Tetragonal Ti2TaNbGe4As4 from first principles

Ti2TaNbGe4As4 was modelled from TiNbSi2As2 (P4mm) by replacing Si by Ge, then replacing 50% of the Nb by Ta in an ordered pattern.

Method
Structure relaxed by r2SCAN in our DFT code. Relaxed separately: the hybrid HSE06 (our DFT code), PBEsol (our DFT code) and the machine-learned potential PET-MAD-S 1.6.

Computing times, on virtual CPUs of a shared AMD EPYC server
Method | k-points | One run
r2SCAN (our DFT code) | 7×7×7 | 2 min on 1 CPU
PBEsol (our DFT code) | 7×7×7 | 71 s on 1 CPU
r2SCAN+SOC (our DFT code) | 7×7×7 | 2.4 min on 2 CPUs
TM (VASP) | 7×7×7 | not given
HSEsol (our DFT code) | 7×7×7 | 64 s on 12 CPUs
HSE06 (our DFT code) | 7×7×7 | 54 s on 16 CPUs
PET-MAD-S 1.6 | n/a | under 1 s on 1 CPU
One run is the wall time to compute the 12-atom cell from scratch, at fixed geometry with those k-points, plus any analysis of its bands, orbitals and charges, which differs between methods.

HSE06 tends to make a metal's bands too wide and its moments too large, so a GGA is often nearer to measurement. The density of states is a broadened average over interpolated bands, and can be 20% or more from the value at the Fermi level itself.

Structure
The crystal is tetragonal, I4mm (No. 107), with a = 5.037 Å, c = 15.850 Å. Its sites are Ge 8c (0.250, 0.250, 0.3721); Ti 4b (0, 1/2, 0.0039); As 4b (0, 1/2, 0.1741), 2a (0, 0, 0.0634), 2a (0, 0, 0.5635); Ta 2a (0, 0, 0.2388); Nb 2a (0, 0, 0.7392).

Stability
At 0 K, r2SCAN finds no imaginary vibration at the zone centre.

Properties
Property | r2SCAN | HSE06 | PBEsol | PET-MAD-S 1.6
Formation energy (eV/atom) | −0.538 | −0.579 | −0.571 | −0.533
Volume per atom (Å³) | 16.76 | 16.53 | 16.38 | 16.85
Bulk modulus (GPa) | n/a | 145 | 141 | 114
Density of states within 0.4 eV of E_F (states/eV per atom) | 0.28 | 0.22 | 0.29 | n/a
Shear modulus (GPa) | n/a | n/a | 90 | 77
Debye temperature from elasticity (K) | n/a | n/a | 433 | 403

It has no band gap in r2SCAN. It has none in HSEsol or HSE06 either.